HfZr3Nb2N6 (P3m1)

The starting structure is that of NbN (Fm-3m), with 1/2 of the Nb replaced by Zr and 1/6 of the Nb replaced by Hf in one ordered arrangement.

PBEsol: plane-wave DFT, gave the structure
PET-OMat-S: machine-learned potential, relaxed for itself
r2SCAN: meta-GGA DFT, relaxed for itself

Computing times, on virtual CPUs of a shared Intel Xeon (Granite Rapids) server
Method | k-points | One run
PBEsol | 12×12×2 | 90 s on 1 CPU
r2SCAN | 12×12×2 | 61 s on 1 CPU
PET-OMat-S | n/a | 1.6 s on 1 CPU
One run is the wall time to compute the 12-atom cell from scratch, at fixed geometry with those k-points, plus any analysis of its bands, orbitals and charges, which differs between methods.

A machine-learned potential finds that this structure, once disturbed, distorts and gains at least 12 meV per atom. The density of states is a broadened average over interpolated bands, and can be 20% or more from the value at the Fermi level itself. The k-mesh alone can make changes of about 3% in the density of states, so its trend here is hardly resolved.

The crystal is trigonal (P3m1). Its primitive cell in fractional coordinates:
a, b, c = 3.179, 3.179, 15.473 Å; α, β, γ = 90°, 90°, 120°
N 0 0 0.0082
N 0.6667 0.3333 0.8339
N 0.3333 0.6667 0.662
N 0 0 0.4907
N 0.6667 0.3333 0.3326
N 0.3333 0.6667 0.1723
Zr 0.3333 0.6667 0.9189
Zr 0 0 0.7488
Zr 0.6667 0.3333 0.5766
Nb 0.3333 0.6667 0.4119
Nb 0 0 0.254
Hf 0.6667 0.3333 0.0901

Formation energy (eV/atom): PBEsol gives −1.667, PET-OMat-S gives −1.523, r2SCAN gives −1.655
Volume per atom (Å³): PBEsol gives 11.28, PET-OMat-S gives 11.68, r2SCAN gives 11.53
Bulk modulus (GPa): PET-OMat-S gives 252
Density of states within 0.4 eV of E_F (states/eV per atom): PBEsol gives 0.37, r2SCAN gives 0.37

It has no band gap in PBEsol, and the states at the Fermi level are mainly Zr d and Nb d.

At 0 K, PET-OMat-S finds it unstable, with imaginary vibration in a supercell of 48 atoms (down to 197i cm⁻¹).